Relaxed structures: In2AlP2As

In In2AlP2As, one As atom in 4 was replaced by Si or Te. All runs used one cell of 24 atoms, in which the atoms and the lattice relaxed.

In2AlP2As (P3m1), relaxed in LDA (GPAW):
{"group": "P3m1", "cell": {"a": 4.068, "c": 9.968}, "sites": [["Al", "1c", "2/3", "1/3", 0.6664], ["As", "1b", "1/3", "2/3", 0.2476], ["In", "1a", 0, 0, 0.3465], ["In", "1b", "1/3", "2/3", 0.9883], ["P", "1a", 0, 0, 0.5999], ["P", "1c", "2/3", "1/3", 0.9013]]}

Si substituting for As in In2AlP2As (P3m1), 1 in 4, spin-polarized, relaxed in r2SCAN (VASP):
{"group": "P3m1", "cell": {"a": 8.181, "c": 10.194}, "sites": [["Al", "1c", "2/3", "1/3", 0.669], ["Al", "3d", 0.1671, 0.3341, 0.6674], ["As", "3d", 0.5015, 0.0031, 0.2464], ["In", "1a", 0, 0, 0.9918], ["In", "1b", "1/3", "2/3", 0.3457], ["In", "3d", 0.0011, 0.5006, 0.9874], ["In", "3d", 0.3249, 0.1625, 0.3504], ["P", "1b", "1/3", "2/3", 0.5974], ["P", "1c", "2/3", "1/3", 0.9004], ["P", "3d", 0.1663, 0.3326, 0.8983], ["P", "3d", 0.3343, 0.1671, 0.6012], ["Si", "1a", 0, 0, 0.2425]]}

Si substituting for As in In2AlP2As (P3m1), 1 in 4, spin-polarized, relaxed in PBEsol (VASP):
{"group": "P3m1", "cell": {"a": 8.158, "c": 10.157}, "sites": [["Al", "1c", "2/3", "1/3", 0.6685], ["Al", "3d", 0.1672, 0.3344, 0.6668], ["As", "3d", 0.502, 0.0039, 0.2466], ["In", "1a", 0, 0, 0.9912], ["In", "1b", "1/3", "2/3", 0.3452], ["In", "3d", 0.0011, 0.5006, 0.9877], ["In", "3d", 0.3239, 0.162, 0.3507], ["P", "1b", "1/3", "2/3", 0.5968], ["P", "1c", "2/3", "1/3", 0.9008], ["P", "3d", 0.1664, 0.3327, 0.8987], ["P", "3d", 0.3342, 0.1671, 0.6013], ["Si", "1a", 0, 0, 0.2419]]}

Si substituting for As in In2AlP2As (P3m1), 1 in 4, spin-polarized, relaxed in LDA (GPAW):
{"group": "P3m1", "cell": {"a": 8.082, "c": 10.05}, "sites": [["Al", "1c", "2/3", "1/3", 0.6684], ["Al", "3d", 0.1672, 0.3344, 0.6666], ["As", "3d", 0.502, 0.0039, 0.2468], ["In", "1a", 0, 0, 0.9916], ["In", "1b", "1/3", "2/3", 0.3447], ["In", "3d", 0.001, 0.5005, 0.9884], ["In", "3d", 0.324, 0.162, 0.3501], ["P", "1b", "1/3", "2/3", 0.5962], ["P", "1c", "2/3", "1/3", 0.9015], ["P", "3d", 0.1664, 0.3328, 0.8993], ["P", "3d", 0.3342, 0.1671, 0.6007], ["Si", "1a", 0, 0, 0.2421]]}

Te substituting for As in In2AlP2As (P3m1), 1 in 4, relaxed in PBEsol (VASP):
{"group": "P3m1", "cell": {"a": 8.27, "c": 10.183}, "sites": [["Al", "1c", "2/3", "1/3", 0.6691], ["Al", "3d", 0.1682, 0.3364, 0.665], ["As", "3d", 0.004, 0.502, 0.2466], ["In", "1a", 0, 0, 0.9585], ["In", "1b", "1/3", "2/3", 0.3523], ["In", "3d", 0.3561, 0.1781, 0.357], ["In", "3d", 0.5012, 0.0024, 0.987], ["P", "1b", "1/3", "2/3", 0.6011], ["P", "1c", "2/3", "1/3", 0.9011], ["P", "3d", 0.17, 0.34, 0.8977], ["P", "3d", 0.3335, 0.1668, 0.6057], ["Te", "1a", 0, 0, 0.2413]]}

Te substituting for As in In2AlP2As (P3m1), 1 in 4, relaxed in LDA (GPAW):
{"group": "P3m1", "cell": {"a": 8.19, "c": 10.073}, "sites": [["Al", "1c", "2/3", "1/3", 0.6686], ["Al", "3d", 0.168, 0.3361, 0.665], ["As", "3d", 0.0041, 0.502, 0.2466], ["In", "1a", 0, 0, 0.9595], ["In", "1b", "1/3", "2/3", 0.3517], ["In", "3d", 0.3558, 0.1779, 0.3561], ["In", "3d", 0.5012, 0.0024, 0.9874], ["P", "1b", "1/3", "2/3", 0.6008], ["P", "1c", "2/3", "1/3", 0.9016], ["P", "3d", 0.17, 0.3399, 0.8985], ["P", "3d", 0.3334, 0.1667, 0.6051], ["Te", "1a", 0, 0, 0.2416]]}
